Relaxed structures: CoNi4Si10

Biaxial strain was applied to CoNi4Si10 in the (001) plane. Positive strain is tensile. The atoms and the rest of the lattice relaxed, so that the only stress is the imposed one.

CoNi4Si10 (I4/m), -2% biaxial strain in the (001) plane, relaxed in r2SCAN (VASP):
{"group": "I4/m", "cell": {"a": 8.284, "c": 5.49}, "sites": [["Co", "2b", 0, 0, 0.5], ["Ni", "8h", 0.099, 0.6995, 0], ["Si", "4d", 0, 0.5, 0.25], ["Si", "16i", 0.1001, 0.1984, 0.2519]]}

CoNi4Si10 (I4/m), -2% biaxial strain in the (001) plane, relaxed in PBEsol (VASP):
{"group": "I4/m", "cell": {"a": 8.281, "c": 5.513}, "sites": [["Co", "2b", 0, 0, 0.5], ["Ni", "8h", 0.0989, 0.6996, 0], ["Si", "4d", 0, 0.5, 0.25], ["Si", "16i", 0.1002, 0.1984, 0.252]]}

CoNi4Si10 (I4/m), -1% biaxial strain in the (001) plane, relaxed in r2SCAN (VASP):
{"group": "I4/m", "cell": {"a": 8.369, "c": 5.425}, "sites": [["Co", "2b", 0, 0, 0.5], ["Ni", "8h", 0.0993, 0.6992, 0], ["Si", "4d", 0, 0.5, 0.25], ["Si", "16i", 0.1, 0.1984, 0.2514]]}

CoNi4Si10 (I4/m), -1% biaxial strain in the (001) plane, relaxed in PBEsol (VASP):
{"group": "I4/m", "cell": {"a": 8.366, "c": 5.452}, "sites": [["Co", "2b", 0, 0, 0.5], ["Ni", "8h", 0.0992, 0.6994, 0], ["Si", "4d", 0, 0.5, 0.25], ["Si", "16i", 0.1001, 0.1984, 0.2516]]}

CoNi4Si10 (I4/m), +1% biaxial strain in the (001) plane, relaxed in r2SCAN (VASP):
{"group": "I4/m", "cell": {"a": 8.538, "c": 5.297}, "sites": [["Co", "2b", 0, 0, 0.5], ["Ni", "8h", 0.0999, 0.6988, 0], ["Si", "4d", 0, 0.5, 0.25], ["Si", "16i", 0.0997, 0.1983, 0.2506]]}

CoNi4Si10 (I4/m), +1% biaxial strain in the (001) plane, relaxed in PBEsol (VASP):
{"group": "I4/m", "cell": {"a": 8.535, "c": 5.326}, "sites": [["Co", "2b", 0, 0, 0.5], ["Ni", "8h", 0.0998, 0.6989, 0], ["Si", "4d", 0, 0.5, 0.25], ["Si", "16i", 0.0998, 0.1982, 0.2508]]}

CoNi4Si10 (I4/m), +2% biaxial strain in the (001) plane, relaxed in r2SCAN (VASP):
{"group": "I4/m", "cell": {"a": 8.622, "c": 5.237}, "sites": [["Co", "2b", 0, 0, 0.5], ["Ni", "8h", 0.1002, 0.6986, 0], ["Si", "4d", 0, 0.5, 0.25], ["Si", "16i", 0.0996, 0.1981, 0.2504]]}

CoNi4Si10 (I4/m), +2% biaxial strain in the (001) plane, relaxed in PBEsol (VASP):
{"group": "I4/m", "cell": {"a": 8.619, "c": 5.251}, "sites": [["Co", "2b", 0, 0, 0.5], ["Ni", "8h", 0.1003, 0.6987, 0], ["Si", "4d", 0, 0.5, 0.25], ["Si", "16i", 0.0996, 0.1981, 0.2505]]}

CoNi4Si10 (I4/m), +2% biaxial strain in the (001) plane, other dimensions held, relaxed in r2SCAN (VASP):
{"group": "I4/m", "cell": {"a": 8.622, "c": 5.358}, "sites": [["Co", "2b", 0, 0, 0.5], ["Ni", "8h", 0.0999, 0.6988, 0], ["Si", "4d", 0, 0.5, 0.25], ["Si", "16i", 0.0997, 0.1982, 0.2507]]}

CoNi4Si10 (I4/m), +2% biaxial strain in the (001) plane, other dimensions held, relaxed in PBEsol (VASP):
{"group": "I4/m", "cell": {"a": 8.619, "c": 5.392}, "sites": [["Co", "2b", 0, 0, 0.5], ["Ni", "8h", 0.0998, 0.699, 0], ["Si", "4d", 0, 0.5, 0.25], ["Si", "16i", 0.0998, 0.1981, 0.251]]}
